Relaxed structures: RuSi

One point defect at a time was put into RuSi: Si vacancy; Ru vacancy; C interstitial. The perfect cell has 32 atoms. Its lattice was held, and the atoms relaxed.

A neutral Si vacancy in RuSi (Pm-3m), 32-atom cell, relaxed in PBEsol (VASP):
{"group": "Fm-3m", "cell": {"a": 11.641}, "sites": [["Ru", "32f", 0.1237, 0.1237, 0.3763], ["Ru", "32f", 0.1276, 0.1276, 0.1276], ["Si", "4b", 0, 0, 0.5], ["Si", "8c", 0.25, 0.25, 0.25], ["Si", "24d", 0, 0.25, 0.25], ["Si", "24e", 0, 0, 0.2429]]}

A neutral Ru vacancy in RuSi (Pm-3m), 32-atom cell, relaxed in PBEsol (VASP):
{"group": "Fm-3m", "cell": {"a": 11.641}, "sites": [["Ru", "4b", 0, 0, 0.5], ["Ru", "8c", 0.25, 0.25, 0.25], ["Ru", "24d", 0, 0.25, 0.25], ["Ru", "24e", 0, 0, 0.2493], ["Si", "32f", 0.1194, 0.1194, 0.1194], ["Si", "32f", 0.1265, 0.1265, 0.3735]]}

A neutral C interstitial in RuSi (Pm-3m), 32-atom cell, relaxed in PBEsol (VASP):
{"group": "Fmmm", "cell": {"a": 11.641, "b": 11.641, "c": 11.641}, "sites": [["C", "4a", 0, 0, 0], ["Ru", "16m", 0, 0.1254, 0.3746], ["Ru", "16m", 0, 0.1289, 0.1288], ["Ru", "32p", 0.2494, 0.1262, 0.3738], ["Si", "8g", 0.1193, 0, 0.5], ["Si", "8g", 0.1535, 0, 0], ["Si", "16l", 0.1234, 0.25, 0.25], ["Si", "16n", 0.1262, 0, 0.2509], ["Si", "16o", 0.1262, 0.2491, 0.5]]}
